Relaxed structures: Ni

Films of Ni with (110) faces were cut to different thicknesses. Each has the bulk's composition, and bare surfaces. The in-plane lattice was held at the bulk's, and all atoms relaxed.

The (110) surface of Ni (Fm-3m), 11.0 Å film, spin-polarized, relaxed in PBEsol (GPAW):
9
Lattice="2.4519 0 0 0 3.4675 0 0 0 22.793" pbc="T T F"
Ni 1.226 1.734 6.585
Ni 0 0 7.687
Ni 1.226 1.734 8.95
Ni 0 0 10.175
Ni 1.226 1.734 11.397
Ni 0 0 12.618
Ni 1.226 1.734 13.843
Ni 0 0 15.106
Ni 1.226 1.734 16.208

The (110) surface of Ni (Fm-3m), 14.7 Å film, spin-polarized, relaxed in PBEsol (GPAW):
12
Lattice="2.4519 0 0 0 3.4675 0 0 0 26.4654" pbc="T T F"
Ni 1.226 1.734 6.581
Ni 0 0 7.681
Ni 1.226 1.734 8.945
Ni 0 0 10.17
Ni 1.226 1.734 11.389
Ni 0 0 12.621
Ni 1.226 1.734 13.844
Ni 0 0 15.077
Ni 1.226 1.734 16.295
Ni 0 0 17.52
Ni 1.226 1.734 18.784
Ni 0 0 19.884
